Relaxed structures: Ir2SnPb7

Biaxial strain was applied to Ir2SnPb7 in the (001) plane. Positive strain is tensile. Indices refer to the conventional cell of the ordered crystal (Cm). On the tetragonal axes of the simpler crystal in which Pb and Sn aren't told apart, (001) is of the type {001}. The atoms and the rest of the lattice relaxed, so that the only stress is the imposed one.

Ir2SnPb7 (Cm), relaxed in PBEsol (VASP):
{"group": "Cm", "cell": {"a": 9.336, "b": 9.289, "c": 5.899, "beta": 90.3}, "sites": [["Ir", "4b", 0.2493, 0.243, 0.0071], ["Pb", "2a", 0.1756, 0.5, 0.7552], ["Pb", "2a", 0.3198, 0, 0.7328], ["Pb", "2a", 0.3312, 0.5, 0.2539], ["Pb", "4b", 0.0025, 0.3253, 0.2548], ["Pb", "4b", 0.4963, 0.3239, 0.7501], ["Sn", "2a", 0.1771, 0, 0.2338]]}

Ir2SnPb7 (Cm), +0.5% biaxial strain in the (001) plane, relaxed in r2SCAN (VASP):
{"group": "Cm", "cell": {"a": 9.455, "b": 9.406, "c": 5.97, "beta": 90.41}, "sites": [["Ir", "4b", 0.249, 0.2416, 0.0076], ["Pb", "2a", 0.1781, 0.5, 0.7571], ["Pb", "2a", 0.3179, 0, 0.7334], ["Pb", "2a", 0.3303, 0.5, 0.2526], ["Pb", "4b", 0.003, 0.3234, 0.2536], ["Pb", "4b", 0.4954, 0.3221, 0.7518], ["Sn", "2a", 0.1791, 0, 0.2309]]}

Ir2SnPb7 (Cm), +0.5% biaxial strain in the (001) plane, relaxed in PBEsol (VASP):
{"group": "Cm", "cell": {"a": 9.383, "b": 9.336, "c": 5.875, "beta": 90.33}, "sites": [["Ir", "4b", 0.2507, 0.2429, 0.9926], ["Pb", "2a", 0.1681, 0.5, 0.7468], ["Pb", "2a", 0.1798, 0, 0.2665], ["Pb", "2a", 0.3248, 0.5, 0.2441], ["Pb", "4b", 0.0038, 0.3243, 0.2492], ["Pb", "4b", 0.4974, 0.3258, 0.746], ["Sn", "2a", 0.3233, 0, 0.7671]]}

Ir2SnPb7 (Cm), +1% biaxial strain in the (001) plane, relaxed in r2SCAN (VASP):
{"group": "Cm", "cell": {"a": 9.502, "b": 9.453, "c": 5.948, "beta": 90.44}, "sites": [["Ir", "4b", 0.251, 0.2414, 0.9921], ["Pb", "2a", 0.169, 0.5, 0.7481], ["Pb", "2a", 0.1818, 0, 0.2659], ["Pb", "2a", 0.3222, 0.5, 0.2421], ["Pb", "4b", 0.0049, 0.3224, 0.2475], ["Pb", "4b", 0.4969, 0.324, 0.7473], ["Sn", "2a", 0.3214, 0, 0.7702]]}

Ir2SnPb7 (Cm), +1% biaxial strain in the (001) plane, relaxed in PBEsol (VASP):
{"group": "Cm", "cell": {"a": 9.429, "b": 9.383, "c": 5.853, "beta": 90.37}, "sites": [["Ir", "4b", 0.2508, 0.2428, 0.9923], ["Pb", "2a", 0.1674, 0.5, 0.7475], ["Pb", "2a", 0.1795, 0, 0.2658], ["Pb", "2a", 0.3252, 0.5, 0.2434], ["Pb", "4b", 0.0041, 0.3247, 0.2485], ["Pb", "4b", 0.4972, 0.3264, 0.7468], ["Sn", "2a", 0.3237, 0, 0.7681]]}

Ir2SnPb7 (Cm), +1.5% biaxial strain in the (001) plane, relaxed in r2SCAN (VASP):
{"group": "Cm", "cell": {"a": 9.549, "b": 9.5, "c": 5.925, "beta": 90.46}, "sites": [["Ir", "4b", 0.2511, 0.2413, 0.9916], ["Pb", "2a", 0.1681, 0.5, 0.7488], ["Pb", "2a", 0.1815, 0, 0.2653], ["Pb", "2a", 0.3226, 0.5, 0.2412], ["Pb", "4b", 0.0051, 0.3228, 0.2468], ["Pb", "4b", 0.4968, 0.3247, 0.7483], ["Sn", "2a", 0.322, 0, 0.7713]]}

Ir2SnPb7 (Cm), +1.5% biaxial strain in the (001) plane, relaxed in PBEsol (VASP):
{"group": "Cm", "cell": {"a": 9.476, "b": 9.429, "c": 5.83, "beta": 90.42}, "sites": [["Ir", "4b", 0.2508, 0.2426, 0.992], ["Pb", "2a", 0.1667, 0.5, 0.7482], ["Pb", "2a", 0.1792, 0, 0.265], ["Pb", "2a", 0.3255, 0.5, 0.2427], ["Pb", "4b", 0.0043, 0.325, 0.2479], ["Pb", "4b", 0.4971, 0.3269, 0.7476], ["Sn", "2a", 0.324, 0, 0.769]]}

Ir2SnPb7 (Cm), +1.5% biaxial strain in the (001) plane, other dimensions held, relaxed in r2SCAN (VASP):
{"group": "Cm", "cell": {"a": 9.549, "b": 9.5, "c": 5.99, "beta": 90.33}, "sites": [["Ir", "4b", 0.251, 0.2411, 0.9918], ["Pb", "2a", 0.1694, 0.5, 0.7494], ["Pb", "2a", 0.1822, 0, 0.265], ["Pb", "2a", 0.3214, 0.5, 0.24], ["Pb", "4b", 0.0048, 0.3218, 0.246], ["Pb", "4b", 0.4971, 0.3236, 0.7487], ["Sn", "2a", 0.3212, 0, 0.7726]]}

Ir2SnPb7 (Cm), +1.5% biaxial strain in the (001) plane, other dimensions held, relaxed in PBEsol (VASP):
{"group": "Cm", "cell": {"a": 9.476, "b": 9.429, "c": 5.899, "beta": 90.3}, "sites": [["Ir", "4b", 0.2492, 0.2425, 0.0078], ["Pb", "2a", 0.1755, 0.5, 0.7586], ["Pb", "2a", 0.3201, 0, 0.7351], ["Pb", "2a", 0.332, 0.5, 0.2514], ["Pb", "4b", 0.0027, 0.3258, 0.2519], ["Pb", "4b", 0.4959, 0.3241, 0.7529], ["Sn", "2a", 0.1768, 0, 0.2295]]}
